Relaxed structures: Cd4HgSSe4

In Cd4HgSSe4, every Cd atom was replaced by Mg or Pb. Each began in the structure of Cd4HgSSe4, and the atoms and the lattice relaxed within its symmetry.

Cd4HgSSe4 (R3m), relaxed in HSE06:
{"group": "R3m", "cell": {"a": 4.313, "c": 52.823}, "sites": [["Cd", "3a", 0, 0, 0.3989], ["Cd", "3a", 0, 0, 0.6021], ["Cd", "3a", 0, 0, 0.7998], ["Cd", "3a", 0, 0, 0.998], ["Hg", "3a", 0, 0, 0.2012], ["S", "3a", 0, 0, 0.6505], ["Se", "3a", 0, 0, 0.0484], ["Se", "3a", 0, 0, 0.2517], ["Se", "3a", 0, 0, 0.4493], ["Se", "3a", 0, 0, 0.8502]]}

Cd4HgSSe4 (R3m), relaxed in r2SCAN:
{"group": "R3m", "cell": {"a": 4.308, "c": 52.752}, "sites": [["Cd", "3a", 0, 0, 0.3989], ["Cd", "3a", 0, 0, 0.6023], ["Cd", "3a", 0, 0, 0.7997], ["Cd", "3a", 0, 0, 0.9979], ["Hg", "3a", 0, 0, 0.2013], ["S", "3a", 0, 0, 0.6506], ["Se", "3a", 0, 0, 0.0484], ["Se", "3a", 0, 0, 0.2519], ["Se", "3a", 0, 0, 0.4492], ["Se", "3a", 0, 0, 0.85]]}

Cd4HgSSe4 (R3m), relaxed in r2SCAN+SOC:
{"group": "R3m", "cell": {"a": 4.305, "c": 52.695}, "sites": [["Cd", "3a", 0, 0, 0.3989], ["Cd", "3a", 0, 0, 0.6021], ["Cd", "3a", 0, 0, 0.7998], ["Cd", "3a", 0, 0, 0.9979], ["Hg", "3a", 0, 0, 0.2012], ["S", "3a", 0, 0, 0.6505], ["Se", "3a", 0, 0, 0.0484], ["Se", "3a", 0, 0, 0.2517], ["Se", "3a", 0, 0, 0.4493], ["Se", "3a", 0, 0, 0.8502]]}

Mg4HgSSe4 (R3m), relaxed in HSE06:
{"group": "R3m", "cell": {"a": 4.206, "c": 51.367}, "sites": [["Hg", "3a", 0, 0, 0.202], ["Mg", "3a", 0, 0, 0.3983], ["Mg", "3a", 0, 0, 0.6032], ["Mg", "3a", 0, 0, 0.7984], ["Mg", "3a", 0, 0, 0.998], ["S", "3a", 0, 0, 0.651], ["Se", "3a", 0, 0, 0.0482], ["Se", "3a", 0, 0, 0.2537], ["Se", "3a", 0, 0, 0.4485], ["Se", "3a", 0, 0, 0.8487]]}

Mg4HgSSe4 (R3m), relaxed in PBEsol:
{"group": "R3m", "cell": {"a": 4.193, "c": 51.115}, "sites": [["Hg", "3a", 0, 0, 0.202], ["Mg", "3a", 0, 0, 0.3982], ["Mg", "3a", 0, 0, 0.6031], ["Mg", "3a", 0, 0, 0.7985], ["Mg", "3a", 0, 0, 0.9978], ["S", "3a", 0, 0, 0.651], ["Se", "3a", 0, 0, 0.0482], ["Se", "3a", 0, 0, 0.2536], ["Se", "3a", 0, 0, 0.4486], ["Se", "3a", 0, 0, 0.8489]]}

Mg4HgSSe4 (R3m), relaxed in r2SCAN:
{"group": "R3m", "cell": {"a": 4.201, "c": 51.38}, "sites": [["Hg", "3a", 0, 0, 0.2022], ["Mg", "3a", 0, 0, 0.3982], ["Mg", "3a", 0, 0, 0.6033], ["Mg", "3a", 0, 0, 0.7983], ["Mg", "3a", 0, 0, 0.9981], ["S", "3a", 0, 0, 0.651], ["Se", "3a", 0, 0, 0.0482], ["Se", "3a", 0, 0, 0.2539], ["Se", "3a", 0, 0, 0.4484], ["Se", "3a", 0, 0, 0.8484]]}

Pb4HgSSe4 (R3m), unstable to distortion according to a learned potential, relaxed in r2SCAN+SOC:
{"group": "R3m", "cell": {"a": 4.238, "c": 69.373}, "sites": [["Hg", "3a", 0, 0, 0.7982], ["Pb", "3a", 0, 0, 0.0018], ["Pb", "3a", 0, 0, 0.1939], ["Pb", "3a", 0, 0, 0.4024], ["Pb", "3a", 0, 0, 0.598], ["S", "3a", 0, 0, 0.3539], ["Se", "3a", 0, 0, 0.1436], ["Se", "3a", 0, 0, 0.5487], ["Se", "3a", 0, 0, 0.7568], ["Se", "3a", 0, 0, 0.9527]]}
